Relaxed structures: TiO2

In TiO2, every Ti atom was replaced by C, Ge or Sn. Each began in the structure of TiO2, and the atoms and the lattice relaxed within its symmetry.

CO2 (P6222), unstable to distortion according to a learned potential, relaxed in PBE (VASP):
{"group": "P6_222", "cell": {"a": 4.291, "c": 4.663}, "sites": [["C", "3c", 0, 0.5, "2/3"], ["O", "6j", 0.1898, 0.3795, 0.5]]}

GeO2 (P6222), unstable to distortion according to a learned potential, relaxed in PBE (VASP):
{"group": "P6_222", "cell": {"a": 5.426, "c": 5.941}, "sites": [["Ge", "3c", 0, 0.5, "2/3"], ["O", "6j", 0.1975, 0.3949, 0.5]]}

SnO2 (P6222), unstable to distortion according to a learned potential, relaxed in PBE (VASP):
{"group": "P6_222", "cell": {"a": 6.033, "c": 6.648}, "sites": [["O", "6j", 0.1973, 0.3945, 0.5], ["Sn", "3c", 0, 0.5, "2/3"]]}

SnO2 (P6222), held on the lattice of TiO2, relaxed in PBE (VASP):
{"group": "P6_222", "cell": {"a": 5.756, "c": 6.324}, "sites": [["O", "6j", 0.1791, 0.3583, 0.5], ["Sn", "3c", 0, 0.5, "2/3"]]}
